Crystal record: Nb6Cr8Co8Ge7 (Fm-3m)

The starting structure is that of Hf6Co16Si7 (Fm-3m), with the Co on one of its sites replaced by Cr, Hf replaced by Nb, and Si replaced by Ge.

Method
VASP relaxed the atoms and the lattice in PBE, with PBE PAW potentials (Cr_pv, Co, Ge_d, Nb_pv), a 520 eV cutoff, Gaussian smearing of 0.1 eV and 4×4×4 k-points along the computed cell's own vectors. The spins are collinear and spin–orbit coupling is left out, so no moment has an orbital part. An atom's moment is the part within a sphere round it, so the atoms' moments needn't add up to the cell's.

Computing times, on virtual CPUs of a shared Intel Xeon server
Method | k-points | Work | Runs | Total CPU time
PBE (VASP) | 4×4×4 | 1 cell of 29 atoms, relaxed | 3 | 4.1 h
A total includes any relaxation, mostly from another method's geometry, and further runs for band edges, spin states, other properties or references, whose cells and meshes can differ.

The PBE formation energy is against the pure elements, each relaxed by the same method, and has no fitted corrections. In a test on known compounds, such values lay typically 0.05 eV per atom from measured enthalpies, and over 0.18 in one case of ten. It doesn't show whether the crystal is stable against other compounds.

Results
Net spin moment of the 29-atom cell: PBE gives 2.64 μB
Formation energy: PBE gives −0.149 eV/atom
Volume: PBE gives 13.24 Å³ per atom

In PBE the state given has parallel spins, and no gap or one of under 0.1 eV. Its spins started with sizes of 3 μB on Cr and 2.5 μB on Co. The crystal was relaxed from a start with parallel spins. No other order was tried, so the true one is left open. The relaxation kept the symmetry of the atoms and their starting spins. Any distortions of under 0.02 Å were then averaged out.

Structure
The crystal is cubic (Fm-3m). Its 29-atom cell in fractional coordinates:
a, b, c = 8.158, 8.158, 8.158 Å; α, β, γ = 60°, 60°, 60°
Cr 0.621 0.621 0.137
Cr 0.863 0.379 0.379
Cr 0.137 0.621 0.621
Cr 0.379 0.379 0.863
Cr 0.621 0.621 0.621
Cr 0.379 0.863 0.379
Cr 0.379 0.379 0.379
Cr 0.621 0.137 0.621
Co 0.1715 0.4855 0.1715
Co 0.5145 0.8285 0.8285
Co 0.4855 0.1715 0.1715
Co 0.8285 0.8285 0.5145
Co 0.1715 0.1715 0.4855
Co 0.1715 0.1715 0.1715
Co 0.8285 0.8285 0.8285
Co 0.8285 0.5145 0.8285
Ge 0.5 0 0.5
Ge 0.5 0.5 0
Ge 0.5 0.5 0.5
Ge 0 0 0.5
Ge 0 0.5 0
Ge 0 0.5 0.5
Ge 0.5 0 0
Nb 0.1992 0.8008 0.8008
Nb 0.8008 0.8008 0.1992
Nb 0.8008 0.1992 0.1992
Nb 0.1992 0.1992 0.8008
Nb 0.8008 0.1992 0.8008
Nb 0.1992 0.8008 0.1992

Spin moments in μB, in the same order of atoms:
PBE: 0.28 0.28 0.28 0.28 0.28 0.28 0.28 0.28 0.10 0.10 0.10 0.10 0.10 0.10 0.10 0.10 0.00 0.00 0.00 0.00 0.00 0.00 0.00 −0.06 −0.06 −0.06 −0.06 −0.06 −0.06